Relaxed structures: W2Ru5Cu

In W2Ru5Cu, a fraction x of the W atoms was replaced by Mo. Every composition used one cell of 16 atoms with 4 of these sites, and the atoms and the lattice relaxed.

MoW3Ru10Cu2 (Imm2), relaxed in PBEsol:
{"group": "Imm2", "cell": {"a": 5.434, "b": 8.607, "c": 9.322}, "sites": [["Cu", "4d", 0, 0.25, 0.1685], ["Mo", "2a", 0, 0, 0.0009], ["Ru", "2a", 0, 0, 0.5002], ["Ru", "2b", 0, 0.5, 0.5001], ["Ru", "4c", 0.2404, 0.5, 0.2503], ["Ru", "4c", 0.2405, 0, 0.2504], ["Ru", "8e", 0.2486, 0.2498, 0.9174], ["W", "2b", 0, 0.5, 0], ["W", "4d", 0, 0.2499, 0.6701]]}

MoW3Ru10Cu2 (Imm2), relaxed in HSE06:
{"group": "Imm2", "cell": {"a": 5.455, "b": 8.592, "c": 9.293}, "sites": [["Cu", "4d", 0, 0.25, 0.1696], ["Mo", "2a", 0, 0, 0.9992], ["Ru", "2a", 0, 0, 0.5], ["Ru", "2b", 0, 0.5, 0.4999], ["Ru", "4c", 0.2397, 0, 0.2501], ["Ru", "4c", 0.2397, 0.5, 0.25], ["Ru", "8e", 0.2472, 0.2497, 0.9177], ["W", "2b", 0, 0.5, 0.9983], ["W", "4d", 0, 0.2497, 0.6708]]}

MoWRu5Cu (Amm2), relaxed in r2SCAN:
{"group": "Amm2", "cell": {"a": 4.316, "b": 5.464, "c": 9.35}, "sites": [["Cu", "2b", 0.5, 0, 0.1687], ["Mo", "2a", 0, 0, 0.0004], ["Ru", "2a", 0, 0, 0.4998], ["Ru", "4d", 0, 0.2396, 0.25], ["Ru", "4e", 0.5, 0.2481, 0.9176], ["W", "2b", 0.5, 0, 0.6705]]}

MoWRu5Cu (Amm2), relaxed in PBEsol:
{"group": "Amm2", "cell": {"a": 4.301, "b": 5.43, "c": 9.319}, "sites": [["Cu", "2b", 0.5, 0, 0.1683], ["Mo", "2a", 0, 0, 0.0008], ["Ru", "2a", 0, 0, 0.4999], ["Ru", "4d", 0, 0.2403, 0.2505], ["Ru", "4e", 0.5, 0.2485, 0.9173], ["W", "2b", 0.5, 0, 0.6701]]}

MoWRu5Cu (Amm2), relaxed in HSE06:
{"group": "Amm2", "cell": {"a": 4.293, "b": 5.45, "c": 9.288}, "sites": [["Cu", "2b", 0.5, 0, 0.1692], ["Mo", "2a", 0, 0, 0.999], ["Ru", "2a", 0, 0, 0.4997], ["Ru", "4d", 0, 0.2393, 0.2503], ["Ru", "4e", 0.5, 0.2471, 0.9177], ["W", "2b", 0.5, 0, 0.6709]]}

Mo3WRu10Cu2 (Imm2), relaxed in PBEsol:
{"group": "Imm2", "cell": {"a": 5.425, "b": 8.596, "c": 9.317}, "sites": [["Cu", "2a", 0, 0, 0.1683], ["Cu", "2b", 0, 0.5, 0.1683], ["Mo", "2a", 0, 0, 0.6698], ["Mo", "4d", 0, 0.2502, 0.0008], ["Ru", "4c", 0.2489, 0, 0.9174], ["Ru", "4c", 0.2489, 0.5, 0.917], ["Ru", "4d", 0, 0.2497, 0.5003], ["Ru", "8e", 0.2406, 0.2502, 0.2505], ["W", "2b", 0, 0.5, 0.6702]]}

Mo3WRu10Cu2 (Imm2), relaxed in HSE06:
{"group": "Imm2", "cell": {"a": 5.443, "b": 8.581, "c": 9.287}, "sites": [["Cu", "2a", 0, 0, 0.1691], ["Cu", "2b", 0, 0.5, 0.169], ["Mo", "2a", 0, 0, 0.6707], ["Mo", "4d", 0, 0.2502, 0.9989], ["Ru", "4c", 0.2475, 0, 0.9176], ["Ru", "4c", 0.2477, 0.5, 0.9174], ["Ru", "4d", 0, 0.2497, 0.5003], ["Ru", "8e", 0.2394, 0.2503, 0.2503], ["W", "2b", 0, 0.5, 0.6711]]}

Mo2Ru5Cu (Amm2), relaxed in r2SCAN:
{"group": "Amm2", "cell": {"a": 4.312, "b": 5.455, "c": 9.352}, "sites": [["Cu", "2b", 0.5, 0, 0.1686], ["Mo", "2a", 0, 0, 0.0003], ["Mo", "2b", 0.5, 0, 0.6704], ["Ru", "2a", 0, 0, 0.5008], ["Ru", "4d", 0, 0.2399, 0.2501], ["Ru", "4e", 0.5, 0.249, 0.9172]]}

Mo2Ru5Cu (Amm2), relaxed in PBEsol:
{"group": "Amm2", "cell": {"a": 4.295, "b": 5.421, "c": 9.316}, "sites": [["Cu", "2b", 0.5, 0, 0.1683], ["Mo", "2a", 0, 0, 0.0008], ["Mo", "2b", 0.5, 0, 0.6699], ["Ru", "2a", 0, 0, 0.5008], ["Ru", "4d", 0, 0.2408, 0.2505], ["Ru", "4e", 0.5, 0.2493, 0.917]]}

Mo2Ru5Cu (Amm2), relaxed in HSE06:
{"group": "Amm2", "cell": {"a": 4.287, "b": 5.435, "c": 9.287}, "sites": [["Cu", "2b", 0.5, 0, 0.1688], ["Mo", "2a", 0, 0, 0.9988], ["Mo", "2b", 0.5, 0, 0.671], ["Ru", "2a", 0, 0, 0.5009], ["Ru", "4d", 0, 0.2396, 0.2503], ["Ru", "4e", 0.5, 0.2482, 0.9173]]}
